Computed properties of Sr2Pt3Ge (R-3m)

This crystal was modelled from Sr2Pd3Ge (R-3m) by replacing Pd by Pt.

Structure relaxed by PBEsol in a DFT program. Relaxed separately: the hybrid HSE06, the machine-learned potential MACE-MPA-0 and r2SCAN.

Computing times, on virtual CPUs of a shared AMD EPYC server
Method | k-points | One run
PBEsol | 8×8×8 | 35 s on 1 CPU
r2SCAN | 8×8×8 | 32 s on 1 CPU
HSE06 | 7×7×7 | 41 s on 6 CPUs
MACE-MPA-0 | n/a | under 1 s on 1 CPU
One run is the wall time to compute the 6-atom cell from scratch, at fixed geometry with those k-points, plus any analysis of its bands, orbitals and charges, which differs between methods.

HSE06 tends to make a metal's bands too wide and its moments too large, so a GGA is often nearer to measurement. The density of states is a broadened average over interpolated bands, and can be 20% or more from the value at the Fermi level itself.

data_Sr2Pt3Ge
_symmetry_space_group_name_H-M 'R-3m'
_symmetry_Int_Tables_number 166
_cell_length_a 5.639
_cell_length_b 5.639
_cell_length_c 12.718
_cell_angle_alpha 90
_cell_angle_beta 90
_cell_angle_gamma 120
loop_
_atom_site_label
_atom_site_fract_x
_atom_site_fract_y
_atom_site_fract_z
Ge1 0 0 0
Sr1 0 0 0.3765
Pt1 0 0.5 0.5

Formation energy (eV/atom): PBEsol gives −0.819, HSE06 gives −0.889, MACE-MPA-0 gives −0.814, r2SCAN gives −0.877
Volume per atom (Å³): PBEsol gives 19.46, HSE06 gives 19.95, MACE-MPA-0 gives 20.42, r2SCAN gives 19.97
Bulk modulus (GPa): PBEsol gives 116, HSE06 gives 109, MACE-MPA-0 gives 94, r2SCAN gives 112
Density of states at E_F (states/eV per atom): PBEsol gives 0.50, HSE06 gives 0.39, r2SCAN gives 0.47
Shear modulus (GPa): PBEsol gives 42, HSE06 gives 37, MACE-MPA-0 gives 36, r2SCAN gives 38
Debye temperature from elasticity (K): PBEsol gives 233, HSE06 gives 221, MACE-MPA-0 gives 217, r2SCAN gives 224

It has no band gap in PBEsol. It has none in HSE06 either.

At 0 K, PBEsol finds no imaginary vibration at the zone centre.